Relaxed structures: LuVO4

The amount of Au in LuVO4 was varied, by putting it in place of one V atom in cells of 48 and 24 atoms. In each cell the atoms and the lattice relaxed.

Au substituting for V in LuVO4 (I41/a), 12.5% Au, spin-polarized, relaxed in HSE06 (doubtful: the cell's symmetry or starting geometry may have kept it from a lower structure):
{"group": "I-4", "cell": {"a": 7.087, "c": 22.065}, "sites": [["Au", "2c", 0, 0.5, 0.25], ["Lu", "4e", 0, 0, 0.2453], ["Lu", "4f", 0, 0.5, 0.0013], ["Lu", "8g", 0.2425, 0.745, 0.6246], ["O", "8g", 0.0404, 0.3025, 0.7925], ["O", "8g", 0.0436, 0.2014, 0.1615], ["O", "8g", 0.0438, 0.6964, 0.4144], ["O", "8g", 0.0503, 0.6941, 0.9164], ["O", "8g", 0.0513, 0.7995, 0.54], ["O", "8g", 0.0536, 0.8, 0.0401], ["O", "8g", 0.0604, 0.192, 0.666], ["O", "8g", 0.1037, 0.27, 0.2816], ["V", "2a", 0, 0, 0], ["V", "2b", 0, 0, 0.5], ["V", "2d", 0, 0.5, 0.75], ["V", "8g", 0.2481, 0.2508, 0.1234]]}

Au substituting for V in LuVO4 (I41/a), 12.5% Au, spin-polarized, relaxed in PBEsol (doubtful: the cell's symmetry or starting geometry may have kept it from a lower structure):
{"group": "I-4", "cell": {"a": 7.064, "c": 21.822}, "sites": [["Au", "2c", 0, 0.5, 0.25], ["Lu", "4e", 0, 0, 0.2457], ["Lu", "4f", 0, 0.5, 0.0014], ["Lu", "8g", 0.2425, 0.7459, 0.6248], ["O", "8g", 0.0398, 0.3, 0.7933], ["O", "8g", 0.0411, 0.697, 0.4149], ["O", "8g", 0.0411, 0.2007, 0.1618], ["O", "8g", 0.0464, 0.6946, 0.9171], ["O", "8g", 0.0495, 0.7967, 0.5408], ["O", "8g", 0.0527, 0.7971, 0.0408], ["O", "8g", 0.0585, 0.1926, 0.667], ["O", "8g", 0.1053, 0.2667, 0.282], ["V", "2a", 0, 0, 0], ["V", "2b", 0, 0, 0.5], ["V", "2d", 0, 0.5, 0.75], ["V", "8g", 0.248, 0.2499, 0.1232]]}

Au substituting for V in LuVO4 (I41/a), 12.5% Au, spin-polarized, relaxed in r2SCAN (doubtful: the cell's symmetry or starting geometry may have kept it from a lower structure):
{"group": "I-4", "cell": {"a": 7.087, "c": 21.931}, "sites": [["Au", "2c", 0, 0.5, 0.25], ["Lu", "4e", 0, 0, 0.2456], ["Lu", "4f", 0, 0.5, 0.0014], ["Lu", "8g", 0.2425, 0.7456, 0.6247], ["O", "8g", 0.0397, 0.3005, 0.793], ["O", "8g", 0.0418, 0.6972, 0.4147], ["O", "8g", 0.0418, 0.2017, 0.1619], ["O", "8g", 0.0475, 0.6951, 0.9169], ["O", "8g", 0.0498, 0.7973, 0.5405], ["O", "8g", 0.0525, 0.7978, 0.0406], ["O", "8g", 0.0585, 0.1931, 0.6666], ["O", "8g", 0.1032, 0.2672, 0.2823], ["V", "2a", 0, 0, 0], ["V", "2b", 0, 0, 0.5], ["V", "2d", 0, 0.5, 0.75], ["V", "8g", 0.248, 0.2502, 0.1233]]}

Au substituting for V in LuVO4 (I41/a), 25% Au, relaxed in HSE06:
24
Lattice="-0.1595 5.4367 -3.701 0.1595 5.4367 3.701 6.8405 0 0.2013" pbc="T T T"
O 4.457 4.945 -2.967
V 2.446 6.669 -2.7
O 0.434 4.945 -2.434
O 2.159 3.197 -1.241
O 2.666 5.82 -1.177
O 5.584 8.732 -1.126
V 0.826 4.194 -0.972
Lu 4.278 4.054 -0.897
Lu 0.773 9.49 -0.803
O 5.374 6.027 -0.721
O 2.891 8.633 -0.459
O 6.307 3.296 -0.372
O 0.58 7.616 0.522
O 0.881 5.064 0.643
O 3.923 2.244 0.699
Lu 2.605 6.807 1.001
Lu 6.025 1.478 1.101
Au 6.025 6.306 1.101
O 1.287 2.244 1.302
O 4.329 5.064 1.358
O 4.63 7.616 1.48
O 6.677 6.027 2.924
V 4.384 4.194 2.973
O 2.544 5.82 3.179

Au substituting for V in LuVO4 (I41/a), 25% Au, relaxed in PBEsol:
24
Lattice="-0.1598 5.3648 -3.7116 0.1598 5.3648 3.7116 6.7801 0 0.2051" pbc="T T T"
O 4.379 4.922 -2.924
V 2.423 6.527 -2.707
O 0.467 4.922 -2.49
O 2.152 3.118 -1.244
O 2.607 5.703 -1.128
O 5.527 8.627 -1.125
V 0.85 4.175 -0.992
Lu 4.239 3.989 -0.879
Lu 0.767 9.354 -0.823
O 5.339 5.946 -0.737
O 2.853 8.483 -0.458
O 6.258 3.262 -0.372
O 0.596 7.547 0.52
O 3.887 2.214 0.707
O 0.89 4.987 0.685
Lu 2.583 6.706 1.005
Lu 5.973 1.475 1.107
Au 5.973 6.225 1.107
O 1.278 2.214 1.303
O 4.275 4.987 1.325
O 4.569 7.547 1.49
V 4.315 4.175 3.002
O 6.606 5.946 2.952
O 2.558 5.703 3.137

Au substituting for V in LuVO4 (I41/a), 25% Au, relaxed in r2SCAN:
24
Lattice="-0.1574 5.4008 -3.7086 0.1574 5.4008 3.7086 6.8285 0 0.1984" pbc="T T T"
O 4.429 4.937 -2.949
V 2.443 6.601 -2.707
O 0.456 4.937 -2.465
O 2.167 3.149 -1.245
O 2.645 5.759 -1.152
O 5.578 8.681 -1.131
V 0.844 4.18 -0.981
Lu 4.267 4.022 -0.888
Lu 0.776 9.422 -0.817
O 5.367 5.986 -0.74
O 2.875 8.55 -0.461
O 6.293 3.28 -0.376
O 0.595 7.589 0.523
O 3.92 2.234 0.702
O 0.903 5.021 0.669
Lu 2.6 6.754 1.002
Lu 6.014 1.48 1.101
Au 6.014 6.269 1.101
O 1.281 2.234 1.301
O 4.297 5.021 1.334
O 4.606 7.589 1.48
O 6.661 5.986 2.942
V 4.357 4.18 2.984
O 2.555 5.759 3.155
